Relaxed structures: Co5Ge2Si3

In Co5Ge2Si3, every Co atom was replaced by Ni, Pd or Pt. Each began in the structure of Co5Ge2Si3, and the atoms and the lattice relaxed within its symmetry.

Pt5Ge2Si3 (C2/m), held on the lattice of Co5Ge2Si3, relaxed in PBEsol:
{"group": "C2/m", "cell": {"a": 12.738, "b": 3.858, "c": 4.804, "beta": 110.19}, "sites": [["Ge", "4i", 0.2031, 0.5, 0.3173], ["Pt", "2b", 0, 0.5, 0], ["Pt", "4i", 0.0884, 0, 0.4038], ["Pt", "4i", 0.1932, 0.5, 0.8099], ["Si", "2d", 0, 0.5, 0.5], ["Si", "4i", 0.1043, 0, 0.9234]]}
